Computed properties of Al3Ga2N5 (I-4m2)

Al3Ga2N5 was modelled from In3Ga2N5 (I-4m2; itself made from InN by substitution) by replacing In by Al.

r2SCAN: meta-GGA DFT (VASP), gave the structure
HSE06: hybrid DFT (VASP), at the r2SCAN geometry
PBEsol: plane-wave DFT (VASP), relaxed for itself

Computing times, on virtual CPUs of a shared Intel Xeon server
Method | k-points | One run
r2SCAN (VASP) | 10×10×10 | 3.5 min on 2 CPUs
PBEsol (VASP) | 10×10×10 | 3.4 min on 1 CPU
revTPSS (VASP) | 10×10×10 | 4.4 min on 2 CPUs
HSE06 (VASP) | 5×5×5 | 11 min on 16 CPUs
One run is the wall time to compute the 10-atom cell from scratch, at fixed geometry with those k-points, plus any analysis of its bands, orbitals and charges, which differs between methods.

The hardness isn't simulated, but is estimated as 0.151 times the shear modulus, by Teter's empirical rule. In tests on known covalent crystals, that was typically within 20% of the measured hardness, and at times 50% off. It leaves out the hardening of real samples by alloying, dopants and other defects.

data_Al3Ga2N5
_symmetry_space_group_name_H-M 'I-4m2'
_symmetry_Int_Tables_number 119
_cell_length_a 3.13
_cell_length_b 3.13
_cell_length_c 22.074
_cell_angle_alpha 90
_cell_angle_beta 90
_cell_angle_gamma 90
loop_
_atom_site_label
_atom_site_fract_x
_atom_site_fract_y
_atom_site_fract_z
N1 0 0.5 0.1454
N2 0.5 0 0.25
N3 0.5 0 0.0487
Ga1 0 0 0.1979
Al1 0 0 0
Al2 0 0 0.4027

Al has 4 N at 1.89 to 1.90 Å; Ga has 4 N at 1.94 to 1.95 Å.

Property | r2SCAN | HSE06 | PBEsol
Band gap (eV) | 3.43 | 4.26 | 2.88
Formation energy (eV/atom) | −1.267 | n/a | −1.145
Volume per atom (Å³) | 10.81 | n/a | 10.83
Bulk modulus (GPa) | 206 | n/a | 197
Vickers hardness estimate (GPa) | 18.5 | n/a | 17.1
Harmonic-mean electron mass (m_e) | 0.275 | n/a | n/a

In r2SCAN the gap is direct; the valence edge is mainly N p; the conduction edge is mainly N s and Ga s.

At 0 K, PBEsol finds no imaginary vibration at the zone centre.